Relaxed structures: Pd12Zn3Bi

In Pd12Zn3Bi, one Zn atom in 6 (site 2 of 2) was replaced by Mg, Al or Cu. All runs used one cell of 32 atoms, in which the atoms and the lattice relaxed.

Pd12Zn3Bi (P4/mmm), relaxed in r2SCAN:
{"group": "P4/mmm", "cell": {"a": 3.992, "c": 15.263}, "sites": [["Bi", "1d", 0.5, 0.5, 0.5], ["Pd", "1a", 0, 0, 0], ["Pd", "1b", 0, 0, 0.5], ["Pd", "2g", 0, 0, 0.2405], ["Pd", "4i", 0, 0.5, 0.1195], ["Pd", "4i", 0, 0.5, 0.3617], ["Zn", "1c", 0.5, 0.5, 0], ["Zn", "2h", 0.5, 0.5, 0.2392]]}

Pd12Zn3Bi (P4/mmm), relaxed in PBEsol:
{"group": "P4/mmm", "cell": {"a": 3.941, "c": 15.313}, "sites": [["Bi", "1d", 0.5, 0.5, 0.5], ["Pd", "1a", 0, 0, 0], ["Pd", "1b", 0, 0, 0.5], ["Pd", "2g", 0, 0, 0.2413], ["Pd", "4i", 0, 0.5, 0.1199], ["Pd", "4i", 0, 0.5, 0.3625], ["Zn", "1c", 0.5, 0.5, 0], ["Zn", "2h", 0.5, 0.5, 0.2399]]}

Mg substituting for Zn (site 2 of 2) in Pd12Zn3Bi (P4/mmm), 1 in 6, relaxed in r2SCAN:
{"group": "I4mm", "cell": {"a": 5.638, "c": 30.767}, "sites": [["Bi", "2a", 0, 0, 0.249], ["Bi", "2a", 0, 0, 0.7525], ["Mg", "2a", 0, 0, 0.12], ["Pd", "4b", 0, 0.5, 0.1204], ["Pd", "4b", 0, 0.5, 0.2504], ["Pd", "4b", 0, 0.5, 0.3796], ["Pd", "4b", 0, 0.5, 0.4995], ["Pd", "8c", 0.2471, 0.2471, 0.682], ["Pd", "8c", 0.2472, 0.2472, 0.5588], ["Pd", "8c", 0.249, 0.249, 0.3193], ["Pd", "8c", 0.2495, 0.2495, 0.9399], ["Zn", "2a", 0, 0, 0.0002], ["Zn", "2a", 0, 0, 0.3807], ["Zn", "2a", 0, 0, 0.4983], ["Zn", "2a", 0, 0, 0.6197], ["Zn", "2a", 0, 0, 0.8801]]}

Mg substituting for Zn (site 2 of 2) in Pd12Zn3Bi (P4/mmm), 1 in 6, relaxed in PBEsol:
{"group": "I4mm", "cell": {"a": 5.576, "c": 30.76}, "sites": [["Bi", "2a", 0, 0, 0.2494], ["Bi", "2a", 0, 0, 0.7521], ["Mg", "2a", 0, 0, 0.1202], ["Pd", "4b", 0, 0.5, 0.1208], ["Pd", "4b", 0, 0.5, 0.2504], ["Pd", "4b", 0, 0.5, 0.3793], ["Pd", "4b", 0, 0.5, 0.4995], ["Pd", "8c", 0.2472, 0.2472, 0.559], ["Pd", "8c", 0.2473, 0.2473, 0.6823], ["Pd", "8c", 0.2492, 0.2492, 0.319], ["Pd", "8c", 0.2496, 0.2496, 0.9397], ["Zn", "2a", 0, 0, 0.0002], ["Zn", "2a", 0, 0, 0.3803], ["Zn", "2a", 0, 0, 0.4984], ["Zn", "2a", 0, 0, 0.62], ["Zn", "2a", 0, 0, 0.8799]]}

Al substituting for Zn (site 2 of 2) in Pd12Zn3Bi (P4/mmm), 1 in 6, relaxed in r2SCAN:
{"group": "I4mm", "cell": {"a": 5.637, "c": 30.62}, "sites": [["Al", "2a", 0, 0, 0.1193], ["Bi", "2a", 0, 0, 0.2505], ["Bi", "2a", 0, 0, 0.7506], ["Pd", "4b", 0, 0.5, 0.0002], ["Pd", "4b", 0, 0.5, 0.1204], ["Pd", "4b", 0, 0.5, 0.2495], ["Pd", "4b", 0, 0.5, 0.3796], ["Pd", "8c", 0.2486, 0.2486, 0.1806], ["Pd", "8c", 0.2488, 0.2488, 0.0601], ["Pd", "8c", 0.2498, 0.2498, 0.4402], ["Pd", "8c", 0.25, 0.25, 0.319], ["Zn", "2a", 0, 0, 0.3805], ["Zn", "2a", 0, 0, 0.4998], ["Zn", "2a", 0, 0, 0.6196], ["Zn", "2a", 0, 0, 0.8806], ["Zn", "2a", 0, 0, 0.9997]]}

Al substituting for Zn (site 2 of 2) in Pd12Zn3Bi (P4/mmm), 1 in 6, relaxed in PBEsol:
{"group": "I4mm", "cell": {"a": 5.569, "c": 30.689}, "sites": [["Al", "2a", 0, 0, 0.1196], ["Bi", "2a", 0, 0, 0.2504], ["Bi", "2a", 0, 0, 0.7506], ["Pd", "4b", 0, 0.5, 0.0001], ["Pd", "4b", 0, 0.5, 0.1208], ["Pd", "4b", 0, 0.5, 0.2496], ["Pd", "4b", 0, 0.5, 0.3792], ["Pd", "8c", 0.249, 0.249, 0.1811], ["Pd", "8c", 0.2491, 0.2491, 0.0602], ["Pd", "8c", 0.2499, 0.2499, 0.44], ["Pd", "8c", 0.25, 0.25, 0.3187], ["Zn", "2a", 0, 0, 0.3802], ["Zn", "2a", 0, 0, 0.4998], ["Zn", "2a", 0, 0, 0.6199], ["Zn", "2a", 0, 0, 0.8802], ["Zn", "2a", 0, 0, 0.9998]]}

Cu substituting for Zn (site 2 of 2) in Pd12Zn3Bi (P4/mmm), 1 in 6, relaxed in r2SCAN:
{"group": "I4mm", "cell": {"a": 5.646, "c": 30.427}, "sites": [["Bi", "2a", 0, 0, 0.2499], ["Bi", "2a", 0, 0, 0.7499], ["Cu", "2a", 0, 0, 0.1196], ["Pd", "4b", 0, 0.5, 0.0004], ["Pd", "4b", 0, 0.5, 0.1201], ["Pd", "4b", 0, 0.5, 0.2495], ["Pd", "4b", 0, 0.5, 0.3798], ["Pd", "8c", 0.2497, 0.2497, 0.06], ["Pd", "8c", 0.2499, 0.2499, 0.6805], ["Pd", "8c", 0.25, 0.25, 0.9405], ["Pd", "8c", 0.25, 0.25, 0.319], ["Zn", "2a", 0, 0, 0.0001], ["Zn", "2a", 0, 0, 0.3803], ["Zn", "2a", 0, 0, 0.5002], ["Zn", "2a", 0, 0, 0.6198], ["Zn", "2a", 0, 0, 0.8803]]}

Cu substituting for Zn (site 2 of 2) in Pd12Zn3Bi (P4/mmm), 1 in 6, relaxed in PBEsol:
{"group": "I4mm", "cell": {"a": 5.572, "c": 30.54}, "sites": [["Bi", "2a", 0, 0, 0.2499], ["Bi", "2a", 0, 0, 0.7497], ["Cu", "2a", 0, 0, 0.1199], ["Pd", "4b", 0, 0.5, 0.0004], ["Pd", "4b", 0, 0.5, 0.1204], ["Pd", "4b", 0, 0.5, 0.2496], ["Pd", "4b", 0, 0.5, 0.3795], ["Pd", "8c", 0.2495, 0.2495, 0.0603], ["Pd", "8c", 0.2498, 0.2498, 0.1808], ["Pd", "8c", 0.2499, 0.2499, 0.8187], ["Pd", "8c", 0.25, 0.25, 0.9403], ["Zn", "2a", 0, 0, 0.0001], ["Zn", "2a", 0, 0, 0.38], ["Zn", "2a", 0, 0, 0.5002], ["Zn", "2a", 0, 0, 0.6201], ["Zn", "2a", 0, 0, 0.8801]]}
